InGa4As4Sb (Imm2)

The starting structure is that of GaAs (F-43m), with 1/5 of the Ga replaced by In and 1/5 of the As replaced by Sb in one ordered arrangement.

Structure relaxed by r2SCAN in our DFT code. Also run on that structure: the hybrid HSE06 (our DFT code).

Computing times, on virtual CPUs of a shared AMD EPYC server
Method | k-points | One run
r2SCAN (our DFT code) | 6×6×6 | 2.3 min on 1 CPU
SCAN (VASP) | 6×6×6 | not given
TASK (VASP) | 6×6×6 | not given
B3LYP (VASP) | 3×3×3 | not given
HSE06 (our DFT code) | 3×3×3 | 66 s on 2 CPUs
One run is the wall time to compute the 10-atom cell from scratch, at fixed geometry with those k-points, plus any analysis of its bands, orbitals and charges, which differs between methods.

Spin-orbit coupling is left out of the properties listed below, though the crystal holds Sb. For the thermal conductivity, force constants were fitted to randomly displaced supercells, with k-meshes of their own, for the phonons' Boltzmann equation with three-phonon, four-phonon and isotope scattering. The crystal is perfect, ordered and at its 0 K volume, and conduction and scattering by electrons are left out. With r2SCAN or PBEsol, half of about 90 measured crystals came within a fifth and nine in ten within a factor of 2, not counting the softest and most anharmonic, for which no value is given. Where a gap was too narrow for Born charges, long-range dipole forces are left out, which in tests changed a value by up to about 10%. A random alloy can conduct several times less than an ordered one, and tens of times less if its masses differ widely. A learned potential lacks long-range dipole forces, and is typically 10 to 25% from DFT.

The crystal is orthorhombic (Imm2). Its primitive cell in JSON:
{"lattice_angstrom": [[0.0, -4.1369, 0.0], [-4.1356, 0.0, 0.0], [2.0678, -2.0685, -14.6358]], "species": ["Ga", "Ga", "Ga", "Ga", "As", "As", "As", "As", "In", "Sb"], "fractional": [[0.0044, 0.9956, 0.9912], [0.8013, 0.1987, 0.3974], [0.1927, 0.8073, 0.6145], [0.5985, 0.4015, 0.803], [0.8481, 0.6519, 0.3038], [0.6456, 0.8544, 0.7088], [0.0515, 0.4485, 0.897], [0.4578, 0.0422, 0.0844], [0.403, 0.597, 0.194], [0.247, 0.253, 0.506]]}

Method | Band gap (eV) | Formation energy (eV/atom) | Volume per atom (Å³) | Mean lattice thermal conductivity at 300 K (W/(m K))
r2SCAN | 0.30 | −0.370 | 25.04 | 18.8
HSE06 | 0.70 | n/a | n/a | n/a

In r2SCAN the valence edge is mainly As p and Sb p; the conduction edge is mainly Ga s and As s. SCAN in the program VASP disagrees on the band gap, giving 0.00 eV. Local-orbital LDA in the program SIESTA disagrees on the band gap, giving 0.00 eV. The tight-binding model GFN1-xTB has no result, as it failed a test of convergence.

At 0 K, r2SCAN finds no imaginary vibration at the zone centre.